Relaxed structures: SrRh2Zn2

One point defect at a time was put into SrRh2Zn2: Rh vacancy (4-fold site); Zn-on-Rh antisite (4-fold site); Zn-on-Rh antisite (6-fold site). The perfect cell has 30 atoms. Its lattice was held, and the atoms relaxed.

SrRh2Zn2 (I4/mmm), relaxed in r2SCAN:
{"group": "I4/mmm", "cell": {"a": 4.27, "c": 20.731}, "sites": [["Rh", "4d", 0, 0.5, 0.25], ["Rh", "4e", 0, 0, 0.4341], ["Sr", "4e", 0, 0, 0.1314], ["Zn", "4c", 0, 0.5, 0], ["Zn", "4e", 0, 0, 0.3125]]}

SrRh2Zn2 (I4/mmm), relaxed in PBEsol:
{"group": "I4/mmm", "cell": {"a": 4.197, "c": 20.941}, "sites": [["Rh", "4d", 0, 0.5, 0.25], ["Rh", "4e", 0, 0, 0.434], ["Sr", "4e", 0, 0, 0.1306], ["Zn", "4c", 0, 0.5, 0], ["Zn", "4e", 0, 0, 0.3145]]}

A neutral Rh vacancy (4-fold site) in SrRh2Zn2 (I4/mmm), 30-atom cell, relaxed in r2SCAN:
{"group": "F222", "cell": {"a": 6.039, "b": 18.117, "c": 20.731}, "sites": [["Rh", "4b", 0, 0, 0.5], ["Rh", "8f", 0, 0.1672, 0.5], ["Rh", "8f", 0, 0.1709, 0], ["Rh", "8h", 0.25, 0.25, 0.6852], ["Rh", "16k", 0.2465, 0.0817, 0.1826], ["Sr", "8h", 0.25, 0.25, 0.1202], ["Sr", "16k", 0.2461, 0.0835, 0.6177], ["Zn", "8g", 0, 0, 0.2505], ["Zn", "8h", 0.25, 0.25, 0.5651], ["Zn", "16k", 0.0003, 0.1646, 0.2502], ["Zn", "16k", 0.2444, 0.0834, 0.0591]]}

A neutral Rh vacancy (4-fold site) in SrRh2Zn2 (I4/mmm), 30-atom cell, relaxed in PBEsol:
{"group": "F222", "cell": {"a": 5.935, "b": 17.806, "c": 20.941}, "sites": [["Rh", "4b", 0, 0, 0.5], ["Rh", "8f", 0, 0.1665, 0.5], ["Rh", "8f", 0, 0.1729, 0], ["Rh", "8h", 0.25, 0.25, 0.6855], ["Rh", "16k", 0.2451, 0.0814, 0.1821], ["Sr", "8h", 0.25, 0.25, 0.1207], ["Sr", "16k", 0.2423, 0.0839, 0.6186], ["Zn", "8g", 0, 0, 0.2508], ["Zn", "8h", 0.25, 0.25, 0.5673], ["Zn", "16k", 0.0017, 0.1645, 0.2503], ["Zn", "16k", 0.2389, 0.0826, 0.0599]]}

A neutral Zn-on-Rh antisite (4-fold site) in SrRh2Zn2 (I4/mmm), 30-atom cell, relaxed in r2SCAN:
{"group": "F222", "cell": {"a": 6.039, "b": 18.117, "c": 20.731}, "sites": [["Rh", "4b", 0, 0, 0.5], ["Rh", "8f", 0, 0.1577, 0], ["Rh", "8f", 0, 0.1646, 0.5], ["Rh", "8h", 0.25, 0.25, 0.6829], ["Rh", "16k", 0.2484, 0.0834, 0.1845], ["Sr", "8h", 0.25, 0.25, 0.1169], ["Sr", "16k", 0.2477, 0.0864, 0.6225], ["Zn", "4a", 0, 0, 0], ["Zn", "8g", 0, 0, 0.2501], ["Zn", "8h", 0.25, 0.25, 0.5584], ["Zn", "16k", 0.0049, 0.1694, 0.2501], ["Zn", "16k", 0.2415, 0.0826, 0.435]]}

A neutral Zn-on-Rh antisite (4-fold site) in SrRh2Zn2 (I4/mmm), 30-atom cell, relaxed in PBEsol:
{"group": "F222", "cell": {"a": 5.935, "b": 17.806, "c": 20.941}, "sites": [["Rh", "4b", 0, 0, 0.5], ["Rh", "8f", 0, 0.1579, 0], ["Rh", "8f", 0, 0.1643, 0.5], ["Rh", "8h", 0.25, 0.25, 0.6826], ["Rh", "16k", 0.2483, 0.0835, 0.1845], ["Sr", "8h", 0.25, 0.25, 0.1175], ["Sr", "16k", 0.2482, 0.0863, 0.6231], ["Zn", "4a", 0, 0, 0], ["Zn", "8g", 0, 0, 0.2502], ["Zn", "8h", 0.25, 0.25, 0.5603], ["Zn", "16k", 0.0043, 0.1693, 0.2501], ["Zn", "16k", 0.2421, 0.0825, 0.4333]]}

A neutral Zn-on-Rh antisite (6-fold site) in SrRh2Zn2 (I4/mmm), 30-atom cell, relaxed in r2SCAN:
{"group": "Fmm2", "cell": {"a": 6.039, "b": 18.117, "c": 20.731}, "sites": [["Rh", "4a", 0, 0, 0.4466], ["Rh", "8b", 0.25, 0.25, 0.2491], ["Rh", "8c", 0, 0.1692, 0.0658], ["Rh", "8c", 0, 0.1708, 0.9296], ["Rh", "16e", 0.2358, 0.0791, 0.2514], ["Sr", "4a", 0, 0, 0.1316], ["Sr", "4a", 0, 0, 0.8693], ["Sr", "8c", 0, 0.1679, 0.6346], ["Sr", "8c", 0, 0.1688, 0.3668], ["Zn", "4a", 0, 0, 0.3239], ["Zn", "4a", 0, 0, 0.5659], ["Zn", "4a", 0, 0, 0.6885], ["Zn", "8b", 0.25, 0.25, 0.499], ["Zn", "8c", 0, 0.1635, 0.8074], ["Zn", "8c", 0, 0.1658, 0.1874], ["Zn", "16e", 0.241, 0.0897, 0.9973]]}

A neutral Zn-on-Rh antisite (6-fold site) in SrRh2Zn2 (I4/mmm), 30-atom cell, relaxed in PBEsol:
{"group": "Fmm2", "cell": {"a": 5.935, "b": 17.806, "c": 20.941}, "sites": [["Rh", "4a", 0, 0, 0.5553], ["Rh", "8b", 0.25, 0.25, 0.2508], ["Rh", "8c", 0, 0.1691, 0.9338], ["Rh", "8c", 0, 0.1702, 0.0701], ["Rh", "16e", 0.2363, 0.0784, 0.749], ["Sr", "4a", 0, 0, 0.1293], ["Sr", "4a", 0, 0, 0.8693], ["Sr", "8c", 0, 0.1682, 0.3661], ["Sr", "8c", 0, 0.1689, 0.6324], ["Zn", "4a", 0, 0, 0.3148], ["Zn", "4a", 0, 0, 0.4348], ["Zn", "4a", 0, 0, 0.675], ["Zn", "8b", 0.25, 0.25, 0.001], ["Zn", "8c", 0, 0.1632, 0.1904], ["Zn", "8c", 0, 0.1655, 0.8142], ["Zn", "16e", 0.2429, 0.0893, 0.002]]}
